Relaxed structures: HfWO4

Films of HfWO4 with (001) faces were cut to different thicknesses. Each has the bulk's composition, and bare surfaces. Indices refer to the conventional cell of the ordered crystal (P21). The in-plane lattice was held at the bulk's, and all atoms relaxed.

HfWO4 (P21), relaxed in PBE (VASP):
{"group": "P2_1", "cell": {"a": 5.079, "b": 5.042, "c": 5.328, "beta": 102.23}, "sites": [["Hf", "2a", 0.276, 0.452, 0.4496], ["O", "2a", 0.049, 0.3216, 0.0965], ["O", "2a", 0.0678, 0.1788, 0.6136], ["O", "2a", 0.4348, 0.75, 0.2327], ["O", "2a", 0.4374, 0.7469, 0.738], ["W", "2a", 0.2863, 0.0507, 0.9578]]}

The (001) surface of HfWO4 (P21), 5.2 Å film, relaxed in PBE (VASP):
12
Lattice="5.0796 0 0 0 5.0414 0 0 0 17.6813" pbc="T T F"
O 4.836 0.676 6.673
Hf 3.054 4.946 6.832
O 1.428 3.761 7.55
O 2.123 1.352 7.706
O 3.826 4.12 8.4
W 0.51 0.269 8.502
W 2.313 2.789 9.179
O 4.077 1.599 9.282
O 0.699 3.873 9.975
O 1.394 1.241 10.131
Hf 4.849 2.425 10.849
O 3.066 3.197 11.008

The (001) surface of HfWO4 (P21), 10.4 Å film, relaxed in PBE (VASP):
24
Lattice="5.0796 0 0 0 5.0414 0 0 0 22.8875" pbc="T T F"
O 4.837 0.697 6.705
Hf 3.058 4.943 6.791
O 1.45 3.767 7.535
O 2.127 1.326 7.694
O 3.855 4.073 8.348
W 0.479 0.266 8.519
W 2.406 2.782 9.084
O 4.102 1.625 9.336
O 0.804 3.814 10.056
O 1.436 1.247 10.197
O 3.154 3.418 10.867
Hf 4.839 2.289 11.151
Hf 1.935 4.81 11.736
O 3.62 0.898 12.02
O 0.258 3.768 12.691
O 0.89 1.294 12.831
O 2.672 4.146 13.552
W 4.368 0.262 13.803
W 1.215 2.787 14.368
O 2.918 1.552 14.54
O 4.647 3.847 15.194
O 0.244 1.246 15.352
Hf 3.715 2.422 16.097
O 1.937 3.217 16.182

The (001) surface of HfWO4 (P21), 15.6 Å film, relaxed in PBE (VASP):
36
Lattice="5.0796 0 0 0 5.0414 0 0 0 28.0936" pbc="T T F"
O 4.832 0.688 6.704
Hf 3.049 4.941 6.79
O 1.449 3.764 7.539
O 2.121 1.324 7.695
O 3.85 4.067 8.347
W 0.468 0.261 8.519
W 2.409 2.778 9.085
O 4.098 1.618 9.339
O 0.802 3.807 10.053
O 1.43 1.243 10.199
O 3.154 3.417 10.871
Hf 4.833 2.284 11.163
Hf 1.921 4.81 11.717
O 3.604 0.901 12.032
O 0.258 3.773 12.688
O 0.872 1.276 12.829
O 2.68 4.157 13.555
W 4.323 0.264 13.827
W 1.323 2.785 14.267
O 2.966 1.636 14.538
O 4.773 3.796 15.264
O 0.307 1.252 15.405
O 2.041 3.422 16.061
Hf 3.724 2.289 16.377
Hf 0.812 4.804 16.931
O 2.492 0.897 17.222
O 4.215 3.764 17.895
O 4.843 1.286 18.041
O 1.547 4.138 18.754
W 3.236 0.257 19.009
W 0.097 2.782 19.575
O 1.795 1.546 19.746
O 3.524 3.845 20.398
O 4.196 1.243 20.555
Hf 2.596 2.42 21.304
O 0.813 3.209 21.39
